Tetragonal Sc2ZnGa from first principles

The starting structure is a calculated one from the Open Quantum Materials Database.

We optimised the atoms and lattice with plane-wave r2SCAN in our DFT code, keeping the symmetry. For comparison we relaxed it with PBEsol (our DFT code).

Computing times, on virtual CPUs of a shared AMD EPYC server
Method | k-points | One run
r2SCAN (our DFT code) | 8×8×12 | 23 s on 1 CPU
r2SCAN (VASP) | 8×8×12 | not given
PBEsol (our DFT code) | 8×8×12 | 19 s on 1 CPU
r2SCAN+rVV10 (VASP) | 8×8×12 | not given
HSE06 (our DFT code) | 7×7×10 | 29 s on 4 CPUs
One run is the wall time to compute the 4-atom cell from scratch, at fixed geometry with those k-points, plus any analysis of its bands, orbitals and charges, which differs between methods.

The plasma energy is the unscreened one, from the bands' slopes on the Fermi surface, which was sampled on a fine grid of its own, and not on the k-mesh. It is not the plasmon's energy, which is shifted by transitions between bands. Among metals that have been measured, Drude fits to optical data mostly come within 10% of such values for simple and noble metals. They are up to about 40% lower for transition metals and their compounds, and lower still for strongly correlated ones. The mean over directions is a root mean square. The product ρλ of resistivity and mean free path follows from the Fermi surface alone, which was sampled on a fine grid of its own, and not on the k-mesh. It assumes one mean free path λ for all electrons, and gives neither ρ nor λ by itself. The smaller it is, the less resistivity a thin film's or wire's surfaces add. As a guide to real films it is rough: among metals that have been measured, fits to resistivity against thickness match it for some, and are larger for most, at times tenfold. The mean over directions is a harmonic one.

The crystal is tetragonal (P4/mmm). Its primitive cell in fractional coordinates:
a, b, c = 4.711, 4.711, 3.331 Å; α, β, γ = 90°, 90°, 90°
Sc 0 0.5 0.5
Sc 0.5 0 0.5
Zn 0 0 0
Ga 0.5 0.5 0

Formation energy (eV/atom): r2SCAN gives −0.568, PBEsol gives −0.540
Volume per atom (Å³): r2SCAN gives 18.48, PBEsol gives 18.00
Drude plasma energy (mean over directions), in eV: r2SCAN gives 3.95, PBEsol gives 3.73
Resistivity times mean free path, ρλ (mean over directions), in 10⁻¹⁶ Ω m²: r2SCAN gives 14.3, PBEsol gives 14.4

It has no band gap in r2SCAN, and the states at the Fermi level are mainly Sc d. It has none in HSE06 either.

At 0 K, PBEsol finds no imaginary vibration in a supercell of 144 atoms.